Trigonal SrMgAl2Ge2 from first principles

This crystal was modelled from SrMgZn2Ge2 (P-3m1) by replacing Zn by Al.

Method
The geometry is from r2SCAN (our DFT code, 500 eV cutoff) under symmetry constraints. Values from PBEsol (our DFT code) follow a separate relaxation.

Computing times, on virtual CPUs of a shared AMD EPYC server
Method | k-points | One run
r2SCAN (our DFT code) | 9×9×5 | 39 s on 1 CPU
PBEsol (our DFT code) | 9×9×5 | 25 s on 1 CPU
MS0 (VASP) | 9×9×5 | not given
SCAN (VASP) | 9×9×5 | not given
HSE06 (our DFT code) | 7×7×4 | 42 s on 2 CPUs
One run is the wall time to compute the 6-atom cell from scratch, at fixed geometry with those k-points, plus any analysis of its bands, orbitals and charges, which differs between methods.

The plasma energy is the unscreened one, from the bands' slopes on the Fermi surface, which was sampled on a fine grid of its own, and not on the k-mesh. It is not the plasmon's energy, which is shifted by transitions between bands. Among metals that have been measured, Drude fits to optical data mostly come within 10% of such values for simple and noble metals. They are up to about 40% lower for transition metals and their compounds, and lower still for strongly correlated ones. The mean over directions is a root mean square, and can be far from the value in any one direction: here the values in the basal plane and along c differ by a factor of up to 2.8. The resistivity is only the part that phonons cause in a perfect, ordered crystal, by the Boltzmann equation with harmonic phonons and no thermal expansion. In tests, half of 74 compounds measured 1.1 to 2 times r2SCAN's value, or 1.2 to 2.1 times PBEsol's, in part from their defects. A quarter measured more, carbides often several times as much, and a few about a third less than was computed. The mean over directions is the inverse of the mean conductivity, and is near a polycrystal's value.

Structure
data_SrMgAl2Ge2
_symmetry_space_group_name_H-M 'P-3m1'
_symmetry_Int_Tables_number 164
_cell_length_a 4.592
_cell_length_b 4.592
_cell_length_c 7.102
_cell_angle_alpha 90
_cell_angle_beta 90
_cell_angle_gamma 120
loop_
_atom_site_label
_atom_site_fract_x
_atom_site_fract_y
_atom_site_fract_z
Mg1 0 0 0.5
Al1 0.3333 0.6667 0.3451
Ge1 0.6667 0.3333 0.281
Sr1 0 0 0

Stability
At 0 K, r2SCAN finds no imaginary vibration in a supercell of 108 atoms.

Properties
Formation energy (eV/atom): r2SCAN gives −0.300, PBEsol gives −0.309
Volume per atom (Å³): r2SCAN gives 21.61, PBEsol gives 21.05
Resistivity from phonons at 300 K (mean over directions), in μΩ cm: r2SCAN gives 19.8, PBEsol gives 14.7
Drude plasma energy (mean over directions), in eV: r2SCAN gives 5.82, PBEsol gives 5.78

It has no band gap in r2SCAN. It has none in HSE06 either.